Relaxed structures: Fe2AlB2

Films of Fe2AlB2 with (100) faces were cut to different thicknesses. Each has the bulk's composition, and bare surfaces. The in-plane lattice was held at the bulk's, and all atoms relaxed.

The (100) surface of Fe2AlB2 (Cmmm), 4.3 Å film, spin-polarized, relaxed in PBEsol (VASP):
15
Lattice="10.9975 0 0 0 2.795 0 0 0 15.8948" pbc="T T F"
B 3.199 0 6.475
Al 5.499 0 6.546
B 7.799 0 6.475
Fe 1.741 1.397 6.607
Fe 9.256 1.397 6.607
Al 0 0 7.947
B 2.257 0 7.947
B 8.741 0 7.947
Fe 3.922 1.397 7.947
Fe 7.075 1.397 7.947
Al 5.499 0 9.349
Fe 1.741 1.397 9.288
Fe 9.256 1.397 9.288
B 3.199 0 9.42
B 7.799 0 9.42

The (100) surface of Fe2AlB2 (Cmmm), 5.8 Å film, spin-polarized, relaxed in PBEsol (VASP):
20
Lattice="10.9975 0 0 0 2.795 0 0 0 17.3422" pbc="T T F"
B 3.248 0 6.494
B 7.75 0 6.494
Fe 1.778 1.397 6.589
Fe 9.219 1.397 6.589
Al 5.499 0 6.668
Al 0 0 7.726
B 2.26 0 7.932
B 8.738 0 7.932
Fe 3.897 1.397 7.999
Fe 7.1 1.397 7.999
Fe 1.602 1.397 9.343
Fe 9.396 1.397 9.343
B 3.239 0 9.41
B 7.758 0 9.41
Al 5.499 0 9.617
Al 0 0 10.674
B 2.251 0 10.848
B 8.746 0 10.848
Fe 3.721 1.397 10.753
Fe 7.277 1.397 10.753

The (100) surface of Fe2AlB2 (Cmmm), 7.2 Å film, spin-polarized, relaxed in PBEsol (VASP):
25
Lattice="10.9975 0 0 0 2.795 0 0 0 18.7896" pbc="T T F"
B 3.213 0 6.47
B 7.785 0 6.47
Al 5.499 0 6.552
Fe 1.751 1.397 6.636
Fe 9.247 1.397 6.636
Al 0 0 7.828
B 2.258 0 7.945
B 8.739 0 7.945
Fe 3.906 1.397 7.977
Fe 7.092 1.397 7.977
B 3.248 0 9.395
Al 5.499 0 9.395
B 7.749 0 9.395
Fe 1.642 1.397 9.395
Fe 9.356 1.397 9.395
B 2.258 0 10.845
B 8.739 0 10.845
Fe 3.906 1.397 10.813
Fe 7.092 1.397 10.813
Al 0 0 10.961
Al 5.499 0 12.238
Fe 1.751 1.397 12.153
Fe 9.247 1.397 12.153
B 3.213 0 12.319
B 7.785 0 12.319

The (100) surface of Fe2AlB2 (Cmmm), 8.7 Å film, spin-polarized, relaxed in PBEsol (VASP):
30
Lattice="10.9975 0 0 0 2.795 0 0 0 20.237" pbc="T T F"
B 3.275 0 6.48
B 7.722 0 6.48
Al 5.499 0 6.575
Fe 1.801 1.397 6.62
Fe 9.197 1.397 6.62
Al 0 0 7.741
B 2.293 0 7.931
B 8.704 0 7.931
Fe 3.939 1.397 8.033
Fe 7.059 1.397 8.033
B 3.258 0 9.409
B 7.739 0 9.409
Fe 1.654 1.397 9.372
Fe 9.344 1.397 9.372
Al 5.499 0 9.503
Al 0 0 10.734
B 2.241 0 10.828
B 8.757 0 10.828
Fe 3.845 1.397 10.865
Fe 7.153 1.397 10.865
Fe 1.56 1.397 12.204
Fe 9.438 1.397 12.204
B 3.205 0 12.306
B 7.792 0 12.306
Al 5.499 0 12.496
Fe 3.698 1.397 13.617
Fe 7.3 1.397 13.617
Al 0 0 13.662
B 2.223 0 13.757
B 8.774 0 13.757
